Relaxed structures: BiSbO4

The crystal structure of BiSbO4 at 5 GPa was changed from P-4m2 to Pnna or P-1. The composition was held, and the atoms and the lattice relaxed at 5 GPa within each structure's symmetry.

BiSbO4 (P-4m2), at 5 GPa, relaxed in PBEsol:
{"group": "P-4m2", "cell": {"a": 3.622, "c": 5.629}, "sites": [["Bi", "1a", 0, 0, 0], ["O", "2g", 0, 0.5, 0.3213], ["O", "2g", 0, 0.5, 0.7559], ["Sb", "1c", 0.5, 0.5, 0.5]]}

BiSbO4 (Pnna), at 5 GPa, relaxed in PBEsol:
{"group": "Pnna", "cell": {"a": 5.543, "b": 11.596, "c": 4.837}, "sites": [["Bi", "4c", 0.25, 0, 0.7465], ["O", "8e", 0.0887, 0.5964, 0.0858], ["O", "8e", 0.1214, 0.1842, 0.0028], ["Sb", "4d", 0.1309, 0.75, 0.25]]}

BiSbO4 (P-1), at 5 GPa, relaxed in PBEsol:
{"group": "P-1", "cell": {"a": 5.511, "b": 7.538, "c": 7.644, "alpha": 78.38, "beta": 89.94, "gamma": 87.2}, "sites": [["Bi", "2i", 0.2366, 0.1351, 0.6128], ["Bi", "2i", 0.2856, 0.1724, 0.1024], ["O", "2i", 0.0028, 0.8895, 0.6784], ["O", "2i", 0.0282, 0.168, 0.8665], ["O", "2i", 0.0883, 0.4414, 0.21], ["O", "2i", 0.1351, 0.6737, 0.4475], ["O", "2i", 0.3369, 0.6642, 0.9493], ["O", "2i", 0.4216, 0.4395, 0.7026], ["O", "2i", 0.4515, 0.8898, 0.1708], ["O", "2i", 0.4741, 0.8413, 0.6348], ["Sb", "2i", 0.2248, 0.6642, 0.6997], ["Sb", "2i", 0.2553, 0.6691, 0.2018]]}
